Relaxed structures: NiMoO4

In NiMoO4, one Mo atom in 4 (site 1 of 2) was replaced by Nb or Ta. All runs used one cell of 24 atoms, in which the atoms and the lattice relaxed.

Nb substituting for Mo (site 1 of 2) in NiMoO4 (C2/m), 1 in 4, spin-polarized, relaxed in r2SCAN:
24
Lattice="4.7353 -4.3825 -0.0134 4.7353 4.3825 -0.0134 -3.0936 0 7.002" pbc="T T T"
Ni 4.735 -2.772 -0.013
Ni 4.735 2.753 -0.013
O 1.229 -0.016 0.432
O 6.016 -1.382 0.51
O 6.01 1.364 0.518
Mo 6.963 -0.006 0.946
O 3.999 -3.101 1.781
O 3.934 3.05 1.829
Ni 0.67 0.005 2.39
O 1.906 -1.328 2.877
O 6.744 -0.013 2.852
O 1.944 1.413 2.914
Nb 3.189 -2.409 3.488
Mo 3.189 2.459 3.488
O 4.471 -1.328 4.098
O -0.367 -0.013 4.123
O 4.433 1.413 4.061
Ni 5.707 0.005 4.585
O 2.443 3.05 5.146
O 2.378 -3.101 5.194
Mo -0.586 -0.006 6.029
O 0.361 -1.382 6.465
O 5.148 -0.016 6.543
O 0.367 1.364 6.457

Nb substituting for Mo (site 1 of 2) in NiMoO4 (C2/m), 1 in 4, spin-polarized, relaxed in PBEsol:
24
Lattice="4.6883 -4.3301 -0.0347 4.6883 4.3301 -0.0347 -3.0942 0 7.0317" pbc="T T T"
Ni 4.688 -2.735 -0.035
Ni 4.688 2.724 -0.035
O 1.205 -0.017 0.441
O 5.953 -1.383 0.483
O 5.943 1.368 0.491
Mo 6.905 -0.003 0.921
O 3.947 -3.069 1.762
O 3.906 3.02 1.809
Ni 0.648 0.01 2.39
O 6.666 -0.023 2.836
O 1.863 -1.308 2.875
O 1.898 1.387 2.899
Nb 3.141 -2.397 3.481
Mo 3.141 2.445 3.481
O 4.42 -1.308 4.088
O -0.384 -0.023 4.126
O 4.384 1.387 4.064
Ni 5.635 0.01 4.572
O 2.336 -3.069 5.201
O 2.376 3.02 5.154
Mo -0.623 -0.003 6.042
O 0.33 -1.383 6.479
O 5.077 -0.017 6.521
O 0.339 1.368 6.472

Nb substituting for Mo (site 1 of 2) in NiMoO4 (C2/m), 1 in 4, spin-polarized, relaxed in r2SCAN+rVV10:
24
Lattice="4.7207 -4.3674 -0.0177 4.7207 4.3674 -0.0177 -3.0904 0 6.985" pbc="T T T"
Ni 4.721 -2.764 -0.018
Ni 4.721 2.746 -0.018
O 1.226 -0.014 0.438
O 5.995 -1.383 0.502
O 5.99 1.366 0.513
Mo 6.943 -0.007 0.936
O 3.978 -3.09 1.766
O 3.913 3.038 1.812
Ni 0.662 0.007 2.383
O 6.72 -0.014 2.842
O 1.889 -1.326 2.869
O 1.926 1.409 2.906
Nb 3.176 -2.403 3.475
Mo 3.176 2.452 3.475
O 4.425 1.409 4.044
O 4.462 -1.326 4.081
O -0.369 -0.014 4.107
Ni 5.689 0.007 4.567
O 2.438 3.038 5.137
O 2.373 -3.09 5.183
Mo -0.592 -0.007 6.014
O 0.356 -1.383 6.447
O 0.361 1.366 6.437
O 5.125 -0.014 6.512

Ta substituting for Mo (site 1 of 2) in NiMoO4 (C2/m), 1 in 4, spin-polarized, relaxed in r2SCAN:
24
Lattice="4.7367 -4.3731 -0.0176 4.7367 4.3731 -0.0176 -3.1005 0 7.0166" pbc="T T T"
Ni 4.737 -2.76 -0.018
Ni 4.737 2.748 -0.018
O 1.23 -0.018 0.43
O 6.018 -1.378 0.515
O 6.015 1.364 0.505
Mo 6.97 -0.003 0.937
O 4.001 -3.092 1.789
O 3.934 3.044 1.833
Ni 0.675 0.001 2.394
O 1.895 -1.342 2.869
O 6.751 0.006 2.854
O 1.943 1.41 2.912
Ta 3.186 -2.429 3.491
Mo 3.186 2.454 3.491
O 4.478 -1.342 4.113
O -0.378 0.006 4.128
O 4.43 1.41 4.069
Ni 5.698 0.001 4.587
O 2.439 3.044 5.149
O 2.372 -3.092 5.193
Mo -0.597 -0.003 6.044
O 0.355 -1.378 6.467
O 0.358 1.364 6.477
O 5.143 -0.018 6.551

Ta substituting for Mo (site 1 of 2) in NiMoO4 (C2/m), 1 in 4, spin-polarized, relaxed in PBEsol:
24
Lattice="4.693 -4.324 -0.0381 4.693 4.324 -0.0381 -3.1022 0 7.0442" pbc="T T T"
Ni 4.693 -2.727 -0.038
Ni 4.693 2.721 -0.038
O 1.207 -0.018 0.44
O 5.958 -1.38 0.486
O 5.952 1.367 0.48
Mo 6.916 -0.002 0.911
O 3.951 -3.062 1.766
O 3.906 3.016 1.81
Ni 0.653 0.008 2.394
O 6.678 -0.006 2.838
O 1.852 -1.321 2.868
O 1.897 1.388 2.899
Ta 3.142 -2.416 3.484
Mo 3.142 2.442 3.484
O 4.432 -1.321 4.1
O -0.395 -0.006 4.13
O 4.387 1.388 4.069
Ni 5.631 0.008 4.574
O 2.333 -3.062 5.202
O 2.378 3.016 5.158
Mo -0.633 -0.002 6.057
O 0.326 -1.38 6.482
O 5.077 -0.018 6.528
O 0.332 1.367 6.488

Ta substituting for Mo (site 1 of 2) in NiMoO4 (C2/m), 1 in 4, spin-polarized, relaxed in r2SCAN+rVV10:
24
Lattice="4.7224 -4.3594 -0.0221 4.7224 4.3594 -0.0221 -3.0979 0 6.9976" pbc="T T T"
Ni 4.722 -2.753 -0.022
Ni 4.722 2.741 -0.022
O 1.228 -0.016 0.437
O 5.997 -1.38 0.506
O 5.995 1.365 0.499
Mo 6.95 -0.004 0.926
O 3.98 -3.082 1.773
O 3.912 3.033 1.814
Ni 0.666 0.002 2.386
O 6.727 0.005 2.843
O 1.878 -1.337 2.863
O 1.925 1.406 2.904
Ta 3.173 -2.423 3.477
Mo 3.173 2.448 3.477
O 4.421 1.406 4.05
O 4.469 -1.337 4.091
O -0.38 0.005 4.111
Ni 5.681 0.002 4.567
O 2.434 3.033 5.139
O 2.367 -3.082 5.181
Mo -0.603 -0.004 6.028
O 0.35 -1.38 6.447
O 5.119 -0.016 6.516
O 0.352 1.365 6.454
